Crystal record: Ge7Sb (R3m)

This crystal was derived from Sb (R-3m) by replacing 87.5% of the Sb by Ge in an ordered pattern.

We optimised the atoms and lattice with plane-wave r2SCAN in our DFT code, keeping the symmetry. For comparison we relaxed it with the hybrid HSE06 (our DFT code) and PBEsol (our DFT code).

Computing times, on virtual CPUs of a shared AMD EPYC server
Method | k-points | One run
r2SCAN (our DFT code) | 6×6×6 | 60 s on 1 CPU
PBEsol (our DFT code) | 6×6×6 | 36 s on 1 CPU
HSEsol (our DFT code) | 5×5×5 | 64 s on 4 CPUs
HSE06 (our DFT code) | 5×5×5 | 1.7 min on 4 CPUs
RPA@r2SCAN (VASP) | n/a | not given
One run is the wall time to compute the 8-atom cell from scratch, at fixed geometry with those k-points, plus any analysis of its bands, orbitals and charges, which differs between methods. The RPA's time for a cell covers about twenty starts of its program, on the primitive cell and several k-meshes, which count as one run.

A machine-learned potential finds that this structure, once disturbed, distorts and gains at least 44 meV per atom. HSE06 tends to make a metal's bands too wide and its moments too large, so a GGA is often nearer to measurement. The density of states is a broadened average over interpolated bands, and can be 20% or more from the value at the Fermi level itself.

The crystal is trigonal (R3m). Its primitive cell in fractional coordinates:
a, b, c = 5.48, 5.48, 5.48 Å; α, β, γ = 89.69°, 89.69°, 90.31°
Ge 0.2461 0.2718 0.7539
Ge 0.2461 0.7461 0.2282
Ge 0.7326 0.2326 0.2674
Ge 0.7718 0.7461 0.7539
Ge 0.7503 0.7288 0.2497
Ge 0.7503 0.2503 0.7712
Ge 0.2288 0.2503 0.2497
Sb 0.2741 0.7741 0.7259

Formation energy (eV/atom): r2SCAN gives 0.387, HSE06 gives 0.337, PBEsol gives 0.220
Volume per atom (Å³): r2SCAN gives 20.57, HSE06 gives 20.45, PBEsol gives 20.08
Density of states within 0.4 eV of E_F (states/eV per atom): r2SCAN gives 0.58, HSE06 gives 0.30, PBEsol gives 0.54

It has no band gap in r2SCAN, and the states at the Fermi level are mainly Ge p. It has none in HSEsol or HSE06 either. With 7×7×7 k-points in place of 6×6×6, r2SCAN gives a density of states within 0.4 eV of E_F of 0.43 states/eV per atom. MS0 in the program VASP has no result, as its relaxation didn't settle in 14 steps.

At 0 K, PBEsol finds it unstable against strain. In r2SCAN it is unstable against its elements. The RPA's numerical error is about 5 meV per atom in a crystal with a clear gap and 15 in one without, or at times three times that, so it doesn't resolve smaller differences. In RPA@r2SCAN (VASP), at the r2SCAN geometry, this crystal's formation energy from the elements is 0.388 eV/atom.